Relaxed structures: CsRbZn2P2

Films of CsRbZn2P2 with (11-20) faces were cut to different thicknesses. Each has the bulk's composition, and bare surfaces. The in-plane lattice was held at the bulk's, and all atoms relaxed.

CsRbZn2P2 (P-3m1), relaxed in HSE06:
{"group": "P-3m1", "cell": {"a": 4.121, "c": 11.279}, "sites": [["Cs", "1a", 0, 0, 0], ["P", "2d", "1/3", "2/3", 0.2585], ["Rb", "1b", 0, 0, 0.5], ["Zn", "2d", "1/3", "2/3", 0.7411]]}

CsRbZn2P2 (P-3m1), relaxed in r2SCAN+D3(BJ)-ATM:
{"group": "P-3m1", "cell": {"a": 4.072, "c": 11.189}, "sites": [["Cs", "1a", 0, 0, 0], ["P", "2d", "1/3", "2/3", 0.2594], ["Rb", "1b", 0, 0, 0.5], ["Zn", "2d", "1/3", "2/3", 0.7403]]}

The (11-20) surface of CsRbZn2P2 (P-3m1), 4.1 Å film, relaxed in HSE06:
12
Lattice="11.2763 0 0 0 7.138 0 0 0 15.0318" pbc="T T F"
Cs 0 3.569 5.235
Rb 5.638 3.569 5.806
P 8.444 1.701 6.214
P 2.833 5.437 6.214
Zn 2.741 0.218 7.319
Zn 8.535 6.92 7.319
Zn 8.535 3.351 7.713
Zn 2.741 3.787 7.713
P 2.833 1.868 8.818
P 8.444 5.27 8.818
Rb 5.638 0 9.226
Cs 0 0 9.797

The (11-20) surface of CsRbZn2P2 (P-3m1), 4.1 Å film, relaxed in PBEsol:
12
Lattice="11.077 0 0 0 7.0378 0 0 0 15.0318" pbc="T T F"
Cs 0 3.519 5.536
Rb 5.538 3.519 5.953
P 8.265 1.421 6.225
P 2.812 5.617 6.225
Zn 2.734 0.5 7.287
Zn 8.343 6.538 7.287
Zn 8.343 3.019 7.744
Zn 2.734 4.019 7.744
P 2.812 2.098 8.806
P 8.265 4.94 8.806
Rb 5.538 0 9.079
Cs 0 0 9.496

The (11-20) surface of CsRbZn2P2 (P-3m1), 4.1 Å film, relaxed in r2SCAN:
12
Lattice="11.2763 0 0 0 7.0814 0 0 0 15.0318" pbc="T T F"
Cs 0 3.541 5.548
Rb 5.638 3.541 5.952
P 8.399 1.354 6.24
P 2.877 5.728 6.24
Zn 2.801 0.574 7.29
Zn 8.476 6.508 7.29
Zn 8.476 2.967 7.742
Zn 2.801 4.114 7.742
P 2.877 2.187 8.792
P 8.399 4.895 8.792
Rb 5.638 0 9.08
Cs 0 0 9.484

The (11-20) surface of CsRbZn2P2 (P-3m1), 4.1 Å film, relaxed in r2SCAN+D3(BJ)-ATM:
12
Lattice="11.1891 0 0 0 7.0529 0 0 0 15.0318" pbc="T T F"
Cs 0 3.526 5.562
Rb 5.595 3.526 5.97
P 8.334 1.289 6.235
P 2.855 5.764 6.235
Zn 2.776 0.637 7.285
Zn 8.413 6.416 7.285
Zn 8.413 2.889 7.747
Zn 2.776 4.164 7.747
P 2.855 2.238 8.797
P 8.334 4.815 8.797
Rb 5.595 0 9.062
Cs 0 0 9.47

The (11-20) surface of CsRbZn2P2 (P-3m1), 6.1 Å film, relaxed in HSE06:
18
Lattice="11.2763 0 0 0 7.138 0 0 0 17.0635" pbc="T T F"
Cs 0 3.569 5.869
Rb 5.638 3.569 6.102
P 8.378 1.426 6.332
P 2.899 5.712 6.332
Zn 2.902 0.67 7.028
Zn 8.374 6.468 7.028
Cs 0 0 8.532
Rb 5.638 0 8.532
Zn 8.388 2.221 8.532
P 2.92 2.407 8.532
P 8.356 4.731 8.532
Zn 2.888 4.917 8.532
Zn 2.902 0.67 10.036
Zn 8.374 6.468 10.036
P 8.378 1.426 10.732
P 2.899 5.712 10.732
Rb 5.638 3.569 10.962
Cs 0 3.569 11.195

The (11-20) surface of CsRbZn2P2 (P-3m1), 6.1 Å film, relaxed in PBEsol:
18
Lattice="11.077 0 0 0 7.0378 0 0 0 17.0635" pbc="T T F"
Cs 0 3.519 5.99
Rb 5.538 3.519 6.158
P 8.226 1.369 6.348
P 2.851 5.669 6.348
Zn 2.845 0.709 7.059
Zn 8.232 6.329 7.059
Cs 0 0 8.532
Rb 5.538 0 8.532
Zn 8.237 2.132 8.532
P 2.847 2.451 8.532
P 8.23 4.587 8.532
Zn 2.84 4.906 8.532
Zn 2.845 0.709 10.005
Zn 8.232 6.329 10.005
P 8.226 1.369 10.716
P 2.851 5.669 10.716
Rb 5.538 3.519 10.905
Cs 0 3.519 11.074

The (11-20) surface of CsRbZn2P2 (P-3m1), 6.1 Å film, relaxed in r2SCAN:
18
Lattice="11.2763 0 0 0 7.0814 0 0 0 17.0635" pbc="T T F"
Cs 0 3.541 5.914
Rb 5.638 3.541 6.111
P 8.365 1.35 6.347
P 2.911 5.731 6.347
Zn 2.907 0.728 7.054
Zn 8.369 6.354 7.054
Cs 0 0 8.532
Rb 5.638 0 8.532
Zn 8.377 2.144 8.532
P 2.917 2.463 8.532
P 8.359 4.619 8.532
Zn 2.899 4.938 8.532
Zn 2.907 0.728 10.01
Zn 8.369 6.354 10.01
P 8.365 1.35 10.717
P 2.911 5.731 10.717
Rb 5.638 3.541 10.953
Cs 0 3.541 11.149

The (11-20) surface of CsRbZn2P2 (P-3m1), 6.1 Å film, relaxed in r2SCAN+D3(BJ)-ATM:
18
Lattice="11.1891 0 0 0 7.0529 0 0 0 17.0635" pbc="T T F"
Cs 0 3.526 5.925
Rb 5.595 3.526 6.115
P 8.297 1.329 6.347
P 2.892 5.724 6.347
Zn 2.886 0.748 7.049
Zn 8.303 6.305 7.049
Cs 0 0 8.532
Rb 5.595 0 8.532
Zn 8.31 2.12 8.532
P 2.894 2.475 8.532
P 8.295 4.578 8.532
Zn 2.88 4.933 8.532
Zn 2.886 0.748 10.015
Zn 8.303 6.305 10.015
P 8.297 1.329 10.717
P 2.892 5.724 10.717
Rb 5.595 3.526 10.949
Cs 0 3.526 11.138

The (11-20) surface of CsRbZn2P2 (P-3m1), 8.1 Å film, relaxed in HSE06:
24
Lattice="11.2763 0 0 0 7.138 0 0 0 19.0953" pbc="T T F"
Cs 0 3.569 5.717
Rb 5.638 3.569 5.993
P 8.403 1.422 6.309
P 2.873 5.716 6.309
Zn 2.902 0.643 7.082
Zn 8.374 6.495 7.082
Zn 8.375 2.377 8.417
Zn 2.902 4.761 8.417
P 2.938 2.35 8.555
P 8.339 4.788 8.555
Cs 0 0 8.675
Rb 5.638 0 8.675
Cs 0 3.569 10.42
Rb 5.638 3.569 10.42
P 8.339 1.219 10.541
P 2.938 5.919 10.541
Zn 2.902 1.192 10.679
Zn 8.375 5.946 10.679
Zn 8.374 2.926 12.013
Zn 2.902 4.212 12.013
P 2.873 2.147 12.786
P 8.403 4.991 12.786
Rb 5.638 0 13.102
Cs 0 0 13.378

The (11-20) surface of CsRbZn2P2 (P-3m1), 8.1 Å film, relaxed in PBEsol:
24
Lattice="11.077 0 0 0 7.0378 0 0 0 19.0953" pbc="T T F"
Cs 0 3.519 5.857
Rb 5.538 3.519 6.079
P 8.254 1.384 6.348
P 2.823 5.654 6.348
Zn 2.843 0.668 7.106
Zn 8.234 6.369 7.106
Zn 8.229 2.301 8.447
Zn 2.848 4.737 8.447
P 2.878 2.363 8.562
P 8.199 4.675 8.562
Cs 0 0 8.693
Rb 5.538 0 8.672
Cs 0 3.519 10.402
Rb 5.538 3.519 10.423
P 8.199 1.156 10.533
P 2.878 5.882 10.533
Zn 2.848 1.218 10.649
Zn 8.229 5.82 10.649
Zn 8.234 2.851 11.989
Zn 2.843 4.187 11.989
P 2.823 2.135 12.748
P 8.254 4.903 12.748
Rb 5.538 0 13.017
Cs 0 0 13.238

The (11-20) surface of CsRbZn2P2 (P-3m1), 8.1 Å film, relaxed in r2SCAN:
24
Lattice="11.2763 0 0 0 7.0814 0 0 0 19.0953" pbc="T T F"
Cs 0 3.541 5.78
Rb 5.638 3.541 6.026
P 8.393 1.364 6.341
P 2.884 5.718 6.341
Zn 2.904 0.689 7.101
Zn 8.372 6.393 7.101
Zn 8.366 2.314 8.435
Zn 2.911 4.768 8.435
P 2.943 2.382 8.559
P 8.333 4.699 8.559
Cs 0 0 8.668
Rb 5.638 0 8.65
Cs 0 3.541 10.427
Rb 5.638 3.541 10.445
P 8.333 1.159 10.537
P 2.943 5.923 10.537
Zn 2.911 1.227 10.66
Zn 8.366 5.854 10.66
Zn 8.372 2.852 11.995
Zn 2.904 4.23 11.995
P 2.884 2.177 12.755
P 8.393 4.904 12.755
Rb 5.638 0 13.07
Cs 0 0 13.316

The (11-20) surface of CsRbZn2P2 (P-3m1), 8.1 Å film, relaxed in r2SCAN+D3(BJ)-ATM:
24
Lattice="11.1891 0 0 0 7.0529 0 0 0 19.0953" pbc="T T F"
Cs 0 3.526 5.802
Rb 5.595 3.526 6.036
P 8.324 1.347 6.341
P 2.865 5.706 6.341
Zn 2.885 0.703 7.097
Zn 8.304 6.35 7.097
Zn 8.299 2.289 8.436
Zn 2.89 4.764 8.436
P 2.922 2.387 8.56
P 8.267 4.665 8.56
Cs 0 0 8.672
Rb 5.595 0 8.657
Cs 0 3.526 10.423
Rb 5.595 3.526 10.438
P 8.267 1.139 10.535
P 2.922 5.914 10.535
Zn 2.89 1.237 10.659
Zn 8.299 5.816 10.659
Zn 8.304 2.823 11.998
Zn 2.885 4.229 11.998
P 2.865 2.179 12.754
P 8.324 4.874 12.754
Rb 5.595 0 13.06
Cs 0 0 13.293

The (11-20) surface of CsRbZn2P2 (P-3m1), 10.2 Å film, relaxed in HSE06:
30
Lattice="11.2763 0 0 0 7.138 0 0 0 21.1271" pbc="T T F"
Cs 0 3.569 5.738
Rb 5.638 3.569 6.016
P 8.394 1.391 6.31
P 2.882 5.747 6.31
Zn 2.906 0.683 7.062
Zn 8.37 6.455 7.062
Zn 8.373 2.322 8.44
Zn 2.903 4.816 8.44
Cs 0 0 8.52
P 2.928 2.397 8.535
P 8.348 4.741 8.535
Rb 5.638 0 8.555
Zn 2.917 1.131 10.564
P 8.349 1.236 10.564
Cs 0 3.569 10.564
Rb 5.638 3.569 10.564
P 2.928 5.902 10.564
Zn 8.359 6.007 10.564
Cs 0 0 12.607
Rb 5.638 0 12.573
P 2.928 2.397 12.592
P 8.348 4.741 12.592
Zn 8.373 2.322 12.687
Zn 2.903 4.816 12.687
Zn 2.906 0.683 14.065
Zn 8.37 6.455 14.065
P 8.394 1.391 14.817
P 2.882 5.747 14.817
Rb 5.638 3.569 15.111
Cs 0 3.569 15.389

The (11-20) surface of CsRbZn2P2 (P-3m1), 10.2 Å film, relaxed in PBEsol:
30
Lattice="11.077 0 0 0 7.0378 0 0 0 21.1271" pbc="T T F"
Cs 0 3.519 5.889
Rb 5.538 3.519 6.105
P 8.248 1.362 6.354
P 2.829 5.676 6.354
Zn 2.845 0.694 7.107
Zn 8.232 6.343 7.107
Zn 8.228 2.26 8.469
Zn 2.849 4.778 8.469
Cs 0 0 8.58
Rb 5.538 0 8.58
P 2.865 2.397 8.565
P 8.212 4.64 8.565
Zn 2.863 1.138 10.564
P 8.198 1.199 10.564
Cs 0 3.519 10.564
Rb 5.538 3.519 10.564
P 2.878 5.839 10.564
Zn 8.214 5.9 10.564
Cs 0 0 12.547
Rb 5.538 0 12.547
P 2.865 2.397 12.562
P 8.212 4.64 12.562
Zn 8.228 2.26 12.658
Zn 2.849 4.778 12.658
Zn 2.845 0.694 14.02
Zn 8.232 6.343 14.02
P 8.248 1.362 14.773
P 2.829 5.676 14.773
Rb 5.538 3.519 15.023
Cs 0 3.519 15.238

The (11-20) surface of CsRbZn2P2 (P-3m1), 10.2 Å film, relaxed in r2SCAN:
30
Lattice="11.2763 0 0 0 7.0814 0 0 0 21.1271" pbc="T T F"
Cs 0 3.541 5.798
Rb 5.638 3.541 6.043
P 8.386 1.345 6.343
P 2.891 5.736 6.343
Zn 2.908 0.712 7.095
Zn 8.369 6.37 7.095
Cs 0 0 8.542
Zn 8.365 2.272 8.459
Zn 2.912 4.809 8.459
Rb 5.638 0 8.556
P 2.931 2.414 8.553
P 8.345 4.667 8.553
Zn 2.926 1.149 10.564
P 8.336 1.199 10.564
Cs 0 3.541 10.564
Rb 5.638 3.541 10.564
P 2.94 5.883 10.564
Zn 8.35 5.932 10.564
Cs 0 0 12.585
Rb 5.638 0 12.571
P 2.931 2.414 12.574
P 8.345 4.667 12.574
Zn 8.365 2.272 12.669
Zn 2.912 4.809 12.669
Zn 2.908 0.712 14.033
Zn 8.369 6.37 14.033
P 8.386 1.345 14.784
P 2.891 5.736 14.784
Rb 5.638 3.541 15.084
Cs 0 3.541 15.329

The (11-20) surface of CsRbZn2P2 (P-3m1), 10.2 Å film, relaxed in r2SCAN+D3(BJ)-ATM:
30
Lattice="11.1891 0 0 0 7.0529 0 0 0 21.1271" pbc="T T F"
Cs 0 3.526 5.822
Rb 5.595 3.526 6.058
P 8.318 1.334 6.347
P 2.871 5.719 6.347
Zn 2.887 0.721 7.094
Zn 8.302 6.332 7.094
Zn 8.298 2.254 8.462
Zn 2.892 4.799 8.462
Cs 0 0 8.56
Rb 5.595 0 8.57
P 2.91 2.415 8.557
P 8.279 4.638 8.557
Zn 2.906 1.155 10.564
P 8.269 1.186 10.564
Cs 0 3.526 10.564
Rb 5.595 3.526 10.564
P 2.921 5.867 10.564
Zn 8.283 5.898 10.564
Cs 0 0 12.567
Rb 5.595 0 12.557
P 2.91 2.415 12.57
P 8.279 4.638 12.57
Zn 8.298 2.254 12.665
Zn 2.892 4.799 12.665
Zn 2.887 0.721 14.033
Zn 8.302 6.332 14.033
P 8.318 1.334 14.78
P 2.871 5.719 14.78
Rb 5.595 3.526 15.069
Cs 0 3.526 15.305
